Monoclinic HgSn2ZnSe4 from first principles

This crystal was derived from CdSn2ZnTe4 (C2/m; itself made from CdSnTe2 by substitution) by replacing Cd by Hg, then replacing Te by Se.

Method
We optimised the atoms and lattice with plane-wave PBEsol in our DFT code, keeping the symmetry. For comparison we relaxed it with the machine-learned potential SevenNet-l3i5.

Computing times, on virtual CPUs of a shared AMD EPYC server
Method | k-points | One run
PBEsol (our DFT code) | 10×10×6 | 3.5 min on 1 CPU
HSE06 (VASP) | 6×6×3 | not given
SevenNet-l3i5 | n/a | under 1 s on 1 CPU
One run is the wall time to compute the 8-atom cell from scratch, at fixed geometry with those k-points, plus any analysis of its bands, orbitals and charges, which differs between methods.

A machine-learned potential finds that this structure, once disturbed, distorts and gains at least 75 meV per atom.

Structure
The crystal is monoclinic, C2/m (No. 12), with a = 13.178 Å, b = 4.042 Å, c = 7.107 Å, β = 100.6°. Its sites are Zn 2d (0, 1/2, 1/2); Hg 2a (0, 0, 0); Sn 4i (0.7472, 0, 0.251); Se 4i (0.1158, 0, 0.394), 4i (0.3866, 0, 0.154). Zn has 6 Se at 2.63 to 2.72 Å; Sn has 6 Se at 2.82 to 3.09 Å; Hg has 6 Se at 2.85 to 2.93 Å.

Stability
At 0 K, PBEsol finds no imaginary vibration at the zone centre, though SevenNet-l3i5 finds it unstable against strain.

Properties
Property | Method and value
Formation energy (eV/atom) | PBEsol gives −0.341, SevenNet-l3i5 gives −0.329
Volume per atom (Å³) | PBEsol gives 23.26, SevenNet-l3i5 gives 26.26
Bulk modulus (GPa) | PBEsol gives 58
Shear modulus (GPa) | PBEsol gives 16
Debye temperature from elasticity (K) | PBEsol gives 176
Highest TO phonon at Γ (cm⁻¹) | PBEsol gives 159, SevenNet-l3i5 gives 250

It has no band gap in PBEsol. r2SCAN in our DFT code has no result, as it relaxes the crystal to another structure. The hybrid HSE06 in our DFT code has no result, as it relaxes the crystal to another structure.